Relaxed structures: As3P

Films of As3P with (10-11) faces were cut to different thicknesses. Each has the bulk's composition, and bare surfaces. Indices refer to the conventional cell of the ordered crystal (R-3m). The in-plane lattice was held at the bulk's, and all atoms relaxed.

As3P (R-3m), relaxed in PBEsol (GPAW):
{"group": "R-3m", "cell": {"a": 7.45, "c": 9.81}, "sites": [["As", "18h", 0.0087, 0.5043, 0.267], ["P", "6c", 0, 0, 0.2777]]}

The (10-11) surface of As3P (R-3m), 5.4 Å film, relaxed in PBEsol (GPAW):
8
Lattice="5.4029 0.0405 0 -0.3072 5.3943 0 0 0 15.8688" pbc="T T F"
As 3.918 1.365 6.714
As 0.986 1.629 6.718
As 1.131 4.114 6.714
P 3.512 4.367 6.836
P 1.239 1.392 9.033
As 3.62 1.645 9.155
As 3.765 4.129 9.151
As 0.832 4.394 9.155

The (10-11) surface of As3P (R-3m), 10.8 Å film, relaxed in PBEsol (GPAW):
16
Lattice="5.4029 0.0405 0 -0.3072 5.3943 0 0 0 21.2821" pbc="T T F"
As 3.784 1.481 6.691
As 1.006 4.241 6.691
As 0.842 1.764 6.801
P 3.358 4.511 6.836
P 1.082 1.538 9.201
As 3.484 1.782 9.227
As 3.603 4.282 9.247
As 0.687 4.52 9.227
As 0.803 1.8 12.035
As 3.718 1.562 12.055
As 0.921 4.301 12.055
P 3.323 4.544 12.081
P 1.047 1.571 14.447
As 3.563 4.319 14.482
As 3.399 1.841 14.592
As 0.622 4.601 14.592

The (10-11) surface of As3P (R-3m), 16.2 Å film, relaxed in PBEsol (GPAW):
24
Lattice="5.4029 0.0405 0 -0.3072 5.3943 0 0 0 26.6954" pbc="T T F"
As 3.679 1.578 6.696
As 0.903 4.339 6.696
As 0.741 1.858 6.855
P 3.261 4.602 6.877
P 0.97 1.644 9.226
As 3.38 1.882 9.222
As 0.581 4.618 9.222
As 3.492 4.385 9.264
As 3.587 1.677 12.043
As 0.798 4.424 12.043
As 0.663 1.931 12.086
P 3.177 4.681 12.125
P 0.883 1.725 14.571
As 3.397 4.475 14.609
As 3.262 1.981 14.652
As 0.473 4.729 14.652
As 0.568 2.021 17.431
As 3.48 1.788 17.473
As 0.68 4.524 17.473
P 3.09 4.762 17.469
P 0.799 1.804 19.818
As 3.319 4.548 19.841
As 3.158 2.067 20
As 0.381 4.828 20

The (10-11) surface of As3P (R-3m), 21.7 Å film, relaxed in PBEsol (GPAW):
32
Lattice="5.4029 0.0405 0 -0.3072 5.3943 0 0 0 32.1086" pbc="T T F"
As 3.551 1.697 6.704
As 0.776 4.459 6.704
As 0.613 1.979 6.91
P 3.133 4.722 6.92
As 3.252 2.001 9.236
As 0.453 4.738 9.236
P 0.844 1.762 9.271
As 3.366 4.503 9.3
As 3.462 1.793 12.057
As 0.674 4.542 12.057
As 0.538 2.048 12.152
P 3.048 4.802 12.174
P 0.754 1.846 14.626
As 3.142 2.098 14.679
As 3.268 4.595 14.654
As 0.35 4.841 14.679
As 3.365 1.888 17.43
As 0.573 4.632 17.43
As 0.447 2.134 17.455
P 2.961 4.884 17.482
P 0.667 1.928 19.935
As 3.177 4.681 19.957
As 3.041 2.188 20.051
As 0.253 4.936 20.051
As 0.349 2.226 22.809
P 2.871 4.968 22.838
As 3.262 1.992 22.873
As 0.463 4.728 22.873
P 0.582 2.008 25.188
As 3.102 4.751 25.198
As 2.939 2.27 25.404
As 0.164 5.033 25.404
